Relaxed structures: V3Ni

In V3Ni, a fraction x of the V atoms was replaced by Mo. Every composition used one cell of 8 atoms with 6 of these sites, and the atoms and the lattice relaxed.

V3Ni (Pm-3n), relaxed in PBEsol:
{"group": "Pm-3n", "cell": {"a": 4.609}, "sites": [["Ni", "2a", 0, 0, 0], ["V", "6c", 0, 0.5, 0.25]]}

V5MoNi2 (P-4m2), relaxed in r2SCAN:
{"group": "P-4m2", "cell": {"a": 4.668, "c": 4.699}, "sites": [["Mo", "1a", 0, 0, 0], ["Ni", "2g", 0, 0.5, 0.2665], ["V", "1d", 0, 0, 0.5], ["V", "4k", 0.2524, 0.5, 0.7535]]}

VMo5Ni2 (P-4m2), relaxed in r2SCAN:
{"group": "P-4m2", "cell": {"a": 4.843, "c": 4.786}, "sites": [["Mo", "1c", 0.5, 0.5, 0.5], ["Mo", "4j", 0, 0.2512, 0.7494], ["Ni", "2g", 0, 0.5, 0.2424], ["V", "1b", 0.5, 0.5, 0]]}

Mo3Ni (Pm-3n), relaxed in PBEsol:
{"group": "Pm-3n", "cell": {"a": 4.83}, "sites": [["Mo", "6c", 0, 0.5, 0.25], ["Ni", "2a", 0, 0, 0]]}
